Relaxed structures: AgInSe2

In AgInSe2, one Ag atom in 8 was replaced by Ca, Ni or Bi. All runs used one cell of 32 atoms, in which the atoms and the lattice relaxed.

Ca substituting for Ag in AgInSe2 (I-42d), 1 in 8, relaxed in r2SCAN (VASP):
{"group": "I-4", "cell": {"a": 8.776, "c": 23.968}, "sites": [["Ag", "2a", 0, 0, 0], ["Ag", "2b", 0, 0, 0.5], ["Ag", "2c", 0, 0.5, 0.25], ["Ag", "8g", 0.2453, 0.7514, 0.125], ["Ca", "2d", 0, 0.5, 0.75], ["In", "4e", 0, 0, 0.248], ["In", "4f", 0, 0.5, 0.5012], ["In", "8g", 0.2415, 0.2538, 0.1212], ["Se", "8g", 0.0012, 0.2546, 0.439], ["Se", "8g", 0.0025, 0.7476, 0.9375], ["Se", "8g", 0.004, 0.2491, 0.1876], ["Se", "8g", 0.0074, 0.234, 0.6829]]}

Ca substituting for Ag in AgInSe2 (I-42d), 1 in 8, relaxed in PBEsol (VASP):
{"group": "I-4", "cell": {"a": 8.66, "c": 23.933}, "sites": [["Ag", "2a", 0, 0, 0], ["Ag", "2b", 0, 0, 0.5], ["Ag", "2c", 0, 0.5, 0.25], ["Ag", "8g", 0.2459, 0.7524, 0.1251], ["Ca", "2d", 0, 0.5, 0.75], ["In", "4e", 0, 0, 0.2477], ["In", "4f", 0, 0.5, 0.5013], ["In", "8g", 0.2408, 0.2544, 0.121], ["Se", "8g", 0.0004, 0.249, 0.9376], ["Se", "8g", 0.0005, 0.2527, 0.1875], ["Se", "8g", 0.005, 0.2346, 0.6824], ["Se", "8g", 0.0054, 0.2515, 0.439]]}

Ni substituting for Ag in AgInSe2 (I-42d), 1 in 8, spin-polarized, relaxed in r2SCAN (VASP):
{"group": "I-4", "cell": {"a": 8.657, "c": 23.538}, "sites": [["Ag", "2a", 0, 0, 0], ["Ag", "2b", 0, 0, 0.5], ["Ag", "2c", 0, 0.5, 0.25], ["Ag", "8g", 0.2387, 0.747, 0.6276], ["In", "4e", 0, 0, 0.2491], ["In", "4f", 0, 0.5, 0.0038], ["In", "8g", 0.2446, 0.7461, 0.8734], ["Ni", "2d", 0, 0.5, 0.75], ["Se", "8g", 0.0011, 0.744, 0.9386], ["Se", "8g", 0.0012, 0.2473, 0.1864], ["Se", "8g", 0.0034, 0.7514, 0.4344], ["Se", "8g", 0.0056, 0.264, 0.695]]}

Ni substituting for Ag in AgInSe2 (I-42d), 1 in 8, spin-polarized, relaxed in PBEsol (VASP):
{"group": "I-4", "cell": {"a": 8.492, "c": 23.786}, "sites": [["Ag", "2a", 0, 0, 0], ["Ag", "2b", 0, 0, 0.5], ["Ag", "2c", 0, 0.5, 0.25], ["Ag", "8g", 0.2402, 0.7475, 0.6279], ["In", "4e", 0, 0, 0.2498], ["In", "4f", 0, 0.5, 0.0037], ["In", "8g", 0.2439, 0.7449, 0.8739], ["Ni", "2d", 0, 0.5, 0.75], ["Se", "8g", 0.0004, 0.2451, 0.4345], ["Se", "8g", 0.0007, 0.7497, 0.1868], ["Se", "8g", 0.0011, 0.2711, 0.6946], ["Se", "8g", 0.0036, 0.2526, 0.9386]]}

Bi substituting for Ag in AgInSe2 (I-42d), 1 in 8, relaxed in r2SCAN (VASP) (doubtful: two programs disagree under PBEsol):
{"group": "I-4", "cell": {"a": 8.895, "c": 23.538}, "sites": [["Ag", "2a", 0, 0, 0], ["Ag", "2b", 0, 0, 0.5], ["Ag", "2c", 0, 0.5, 0.25], ["Ag", "8g", 0.2459, 0.752, 0.1232], ["Bi", "2d", 0, 0.5, 0.75], ["In", "4e", 0, 0, 0.2444], ["In", "4f", 0, 0.5, 0.5001], ["In", "8g", 0.2438, 0.2516, 0.1216], ["Se", "8g", 0.0016, 0.7468, 0.4385], ["Se", "8g", 0.0036, 0.7465, 0.9381], ["Se", "8g", 0.0039, 0.251, 0.1861], ["Se", "8g", 0.0042, 0.2277, 0.684]]}

Bi substituting for Ag in AgInSe2 (I-42d), 1 in 8, relaxed in PBEsol (VASP) (doubtful: two programs disagree under PBEsol):
{"group": "I-4", "cell": {"a": 8.709, "c": 23.913}, "sites": [["Ag", "2a", 0, 0, 0], ["Ag", "2b", 0, 0, 0.5], ["Ag", "2c", 0, 0.5, 0.25], ["Ag", "8g", 0.2438, 0.7519, 0.1229], ["Bi", "2d", 0, 0.5, 0.75], ["In", "4e", 0, 0, 0.2447], ["In", "4f", 0, 0.5, 0.5006], ["In", "8g", 0.2418, 0.2521, 0.1211], ["Se", "8g", 0, 0.2548, 0.1865], ["Se", "8g", 0, 0.2295, 0.6824], ["Se", "8g", 0.0002, 0.2489, 0.9381], ["Se", "8g", 0.0026, 0.2502, 0.4388]]}
